Crystal record: Cu2GaBS4 (Ama2)

Cu2GaBS4 was derived from Ag2GaBSe4 (I-4) by rearranging the Ga and Ag atoms into a pattern of space group Ama2, then replacing Ag by Cu, then replacing Se by S.

How was it computed?
The geometry is from r2SCAN (VASP, 520 eV cutoff) under symmetry constraints. Single-point runs followed with G0W0@HSE06 (VASP). Values from PBEsol (VASP) and the machine-learned potential PET-MAD-S 1.6 follow a separate relaxation.

Computing times, on virtual CPUs of a shared Intel Xeon server
Method | k-points | One run
r2SCAN (VASP) | 6×6×5 | not given
r2SCAN (GPAW) | 6×6×5 | 9.6 min on 8 CPUs
PBEsol (VASP) | 6×6×5 | not given
HSE06 (VASP) | 3×3×3 | not given
HSEsol (VASP) | 3×3×3 | not given
G0W0@HSE06 (VASP) | 2×2×2 | not given
evGW0@r2SCAN (VASP) | 2×2×2 | not given
PET-MAD-S 1.6 | n/a | under 1 s on 1 CPU
One run is the wall time to compute the 16-atom cell from scratch, at fixed geometry with those k-points, plus any analysis of its bands, orbitals and charges, which differs between methods.

The G0W0@HSE06 gap is rough, as its basis and k-mesh aren't fully converged. The formation energy's elemental references include the S8 molecule.

What does the calculation predict?
Method | Band gap (eV) | Formation energy (eV/atom) | Volume per atom (Å³) | Bulk modulus (GPa)
r2SCAN | 0.22 | −0.533 | 16.35 | n/a
G0W0@HSE06 | 1.03 | n/a | n/a | n/a
PBEsol | 0.00 | −0.464 | 16.02 | n/a
PET-MAD-S 1.6 | n/a | −0.554 | 16.35 | 87

The r2SCAN gap is so narrow that the bands may be crossed or inverted. The self-consistent evGW0@r2SCAN in the program VASP gives a band gap of 0.85 eV.

What is known of its stability?
At 0 K, PET-MAD-S 1.6 finds no imaginary vibration in a supercell of 64 atoms.

Where are the atoms?
Orthorhombic, Ama2 (No. 40), with a = 7.261 Å, b = 7.290 Å, c = 9.884 Å
B 4b (1/4, 0.270, 0.248)
Ga 4a (0, 0, 0.511)
Cu 4a (0, 0, 0.993), 4b (1/4, 0.243, 0.750)
S 8c (0.030, 0.241, 0.136), 4b (1/4, 0.469, 0.363), 4b (1/4, 0.025, 0.363)

Ga has 4 S at 2.26 to 2.34 Å; Cu has 4 S at 2.24 to 2.34 Å; B has 4 S at 1.84 to 2.12 Å.